HfZr2Ti2O10 (R3m)

The starting structure is that of ZrO2 (Fm-3m), with 1/5 of the Zr replaced by Hf and 2/5 of the Zr replaced by Ti in one ordered arrangement.

How was it computed?
VASP relaxed the cell in r2SCAN, with PBE PAW potentials (O, Ti_sv, Zr_sv, Hf_pv), a 520 eV cutoff, Gaussian smearing of 0.1 eV. That geometry also served for the hybrid HSE06 (VASP). A copy was also relaxed with PBEsol (VASP).

Computing times, on virtual CPUs of a shared Intel Xeon server
Method | k-points | One run
r2SCAN (VASP) | 8×8×8 | not given
PBEsol (VASP) | 8×8×8 | not given
mBEEF (VASP) | 8×8×8 | not given
HSE06 (VASP) | 4×4×4 | not given
PBEsol+DMFT (w2dynamics) | 12×12×12 | 14 min on 16 CPUs
One run is the wall time to compute the 15-atom cell from scratch, at fixed geometry with those k-points, plus any analysis of its bands, orbitals and charges, which differs between methods. DMFT's k-points and times are for primitive cells, which can have fewer atoms, and one run covers its bands and all the iterations of its loop.

A machine-learned potential finds that this structure, once disturbed, distorts and gains at least 93 meV per atom.

Where are the atoms?
data_HfZr2Ti2O10
_symmetry_space_group_name_H-M 'R3m'
_symmetry_Int_Tables_number 160
_cell_length_a 3.539
_cell_length_b 3.539
_cell_length_c 42.479
_cell_angle_alpha 90
_cell_angle_beta 90
_cell_angle_gamma 120
loop_
_atom_site_label
_atom_site_fract_x
_atom_site_fract_y
_atom_site_fract_z
O1 0 0 0.3549
O2 0 0 0.0554
O3 0 0 0.7511
O4 0 0 0.4496
O5 0 0 0.1454
O6 0 0 0.8457
O7 0 0 0.5468
O8 0 0 0.248
O9 0 0 0.9507
O10 0 0 0.6523
Ti1 0 0 0.4034
Ti2 0 0 0.7974
Zr1 0 0 0.0038
Zr2 0 0 0.5995
Hf1 0 0 0.1962

What is known of its stability?
At 0 K, the machine-learned potential MACE-MPA-0 finds it unstable, with imaginary vibration at the zone centre (down to 73i cm⁻¹).

What does the calculation predict?
Property | r2SCAN | HSE06 | PBEsol
Band gap (eV) | 2.20 | 3.32 | 1.80
Formation energy (eV/atom) | −3.493 | n/a | −3.286
Volume per atom (Å³) | 10.24 | n/a | 10.11
Harmonic-mean hole mass (m_e) | 0.82 | n/a | 0.80

In r2SCAN the valence edge is mainly O p; the conduction edge is mainly Ti d. Dynamical mean-field theory (PBEsol+DMFT in w2dynamics; U = 4.6 eV and J = 0.57 eV on Ti d; a static U of 8 eV on O p) describes the paramagnet at 600 K. Such results depend on U and J, and a gap is typically 0.6 eV off. The paramagnet is an insulator, whose states are 2% Ti d just below the gap and 93% just above. It has a gap of about 3.0 eV and no large unscreened d moment.